Co2Cu5Ni5 (C2/m)

This crystal was built from Co2Pt5Ni5 (C2/m) by replacing Pt by Cu.

Method
The geometry is from r2SCAN (our DFT code, 500 eV cutoff) under symmetry constraints. Single-point runs followed with the hybrid HSE06 (our DFT code). Values from PBEsol (our DFT code) follow a separate relaxation.

Computing times, on virtual CPUs of a shared AMD EPYC server
Method | k-points | One run
r2SCAN (our DFT code) | 9×9×4 | 3.3 min on 4 CPUs
r2SCAN (VASP) | 9×9×4 | not given
PBEsol (our DFT code) | 9×9×4 | 1.7 min on 4 CPUs
r2SCAN+rVV10 (our DFT code) | 9×9×4 | 2.1 min on 2 CPUs
HSE06 (our DFT code) | 9×9×4 | 3.5 min on 16 CPUs
PBEsol+DMFT (w2dynamics) | 10×10×10 | not given
One run is the wall time to compute the 12-atom cell from scratch, at fixed geometry with those k-points, plus any analysis of its bands, orbitals and charges, which differs between methods. DMFT's k-points and times are for primitive cells, which can have fewer atoms, and one run covers its bands and all the iterations of its loop.

r2SCAN tends to overstate a metal's moments. HSE06 tends to make a metal's bands too wide and its moments too large, so a GGA is often nearer to measurement. The density of states is a broadened average over interpolated bands, and can be 20% or more from the value at the Fermi level itself. Bulk Co2Cu5Ni5 was computed with parallel spins. At its relaxed geometry under PBEsol, the lower of two antiparallel starts ends within 15 meV per magnetic atom, so the true order is left open.

Structure
The crystal is monoclinic (C2/m). Its primitive cell in fractional coordinates:
a, b, c = 5.577, 5.577, 8.017 Å; α, β, γ = 114.94°, 114.94°, 36.04°
Co 0.3312 0.3312 0.0035
Co 0.6688 0.6688 0.9965
Ni 0 0 0
Ni 0.0843 0.0843 0.7529
Ni 0.9157 0.9157 0.2471
Ni 0.1667 0.1667 0.5001
Ni 0.8333 0.8333 0.4999
Cu 0.5 0.5 0.5
Cu 0.2496 0.2496 0.2531
Cu 0.7504 0.7504 0.7469
Cu 0.4164 0.4164 0.7485
Cu 0.5836 0.5836 0.2515

Properties
Formation energy (eV/atom): r2SCAN gives 0.077, PBEsol gives 0.069
Spin moment per atom (μB): r2SCAN gives 0.54, HSE06 gives 0.66, PBEsol gives 0.45
Volume per atom (Å³): r2SCAN gives 10.96, PBEsol gives 10.76
Density of states within 0.4 eV of E_F (states/eV per atom): r2SCAN gives 0.84, HSE06 gives 0.27, PBEsol gives 1.09

It has no band gap in r2SCAN, and the states at the Fermi level are mainly Ni d and Co d. It has none in HSE06 either. Dynamical mean-field theory (PBEsol+DMFT in w2dynamics; U = 7.3 eV and J = 0.88 eV on Co d; U = 8.5 eV and J = 0.93 eV on Ni d) describes the paramagnet at 600 K. Such results depend on U and J. The paramagnet is a metal whose quasiparticles are damped, so its mass enhancement is rough. It has a mass enhancement of 3.0 and unscreened d moments of up to 1.3 μB.

Stability
At 0 K, the machine-learned potential SevenNet-0 finds no imaginary vibration in a supercell of 48 atoms. In r2SCAN it is unstable against its elements.